Relaxed structures: ScNiSn

In ScNiSn, every Sn atom was replaced by Al, Ga or Ge. Each began in the structure of ScNiSn, and the atoms and the lattice relaxed within its symmetry.

ScNiSn (P63mc), relaxed in PBEsol (our DFT code):
{"group": "P6_3mc", "cell": {"a": 4.334, "c": 6.513}, "sites": [["Ni", "2b", "1/3", "2/3", 0.1845], ["Sc", "2a", 0, 0, 0.4987], ["Sn", "2b", "1/3", "2/3", 0.7634]]}

ScNiSn (P63mc), relaxed in SG4 (VASP):
{"group": "P6_3mc", "cell": {"a": 4.354, "c": 6.455}, "sites": [["Ni", "2b", "1/3", "2/3", 0.1898], ["Sc", "2a", 0, 0, 0.4964], ["Sn", "2b", "1/3", "2/3", 0.7604]]}

ScNiAl (P63/mmc), unstable to distortion according to a learned potential, relaxed in PBEsol (our DFT code):
{"group": "P6_3/mmc", "cell": {"a": 4.253, "c": 5.951}, "sites": [["Al", "2c", "1/3", "2/3", 0.25], ["Ni", "2d", "1/3", "2/3", 0.75], ["Sc", "2a", 0, 0, 0]]}

ScNiAl (P63/mmc), unstable to distortion according to a learned potential, relaxed in SG4 (VASP):
{"group": "P6_3/mmc", "cell": {"a": 4.264, "c": 5.959}, "sites": [["Al", "2c", "1/3", "2/3", 0.25], ["Ni", "2d", "1/3", "2/3", 0.75], ["Sc", "2a", 0, 0, 0]]}

ScNiGa (P63/mmc), unstable to distortion according to a learned potential, relaxed in PBEsol (our DFT code):
{"group": "P6_3/mmc", "cell": {"a": 4.184, "c": 6.01}, "sites": [["Ga", "2c", "1/3", "2/3", 0.25], ["Ni", "2d", "1/3", "2/3", 0.75], ["Sc", "2a", 0, 0, 0]]}

ScNiGa (P63/mmc), unstable to distortion according to a learned potential, relaxed in SG4 (VASP):
{"group": "P6_3/mmc", "cell": {"a": 4.197, "c": 6.009}, "sites": [["Ga", "2c", "1/3", "2/3", 0.25], ["Ni", "2d", "1/3", "2/3", 0.75], ["Sc", "2a", 0, 0, 0]]}

ScNiGe (P63mc), relaxed in PBEsol (our DFT code):
{"group": "P6_3mc", "cell": {"a": 4.083, "c": 6.304}, "sites": [["Ge", "2b", "1/3", "2/3", 0.7602], ["Ni", "2b", "1/3", "2/3", 0.1963], ["Sc", "2a", 0, 0, 0.4901]]}

ScNiGe (P63mc), relaxed in SG4 (VASP):
{"group": "P6_3mc", "cell": {"a": 4.094, "c": 6.282}, "sites": [["Ge", "2b", "1/3", "2/3", 0.7579], ["Ni", "2b", "1/3", "2/3", 0.1995], ["Sc", "2a", 0, 0, 0.4892]]}

ScNiGe (P63mc), held on the lattice of ScNiSn, relaxed in r2SCAN (our DFT code):
{"group": "P6_3mc", "cell": {"a": 4.347, "c": 6.668}, "sites": [["Ge", "2b", "1/3", "2/3", 0.7683], ["Ni", "2b", "1/3", "2/3", 0.1814], ["Sc", "2a", 0, 0, 0.4969]]}

ScNiGe (P63mc), held on the lattice of ScNiSn, relaxed in PBEsol (our DFT code):
{"group": "P6_3mc", "cell": {"a": 4.334, "c": 6.513}, "sites": [["Ge", "2b", "1/3", "2/3", 0.7649], ["Ni", "2b", "1/3", "2/3", 0.1877], ["Sc", "2a", 0, 0, 0.494]]}

ScNiGe (P63mc), held on the lattice of ScNiSn, relaxed in SG4 (VASP):
{"group": "P6_3mc", "cell": {"a": 4.353, "c": 6.455}, "sites": [["Ge", "2b", "1/3", "2/3", 0.7623], ["Ni", "2b", "1/3", "2/3", 0.1922], ["Sc", "2a", 0, 0, 0.4921]]}
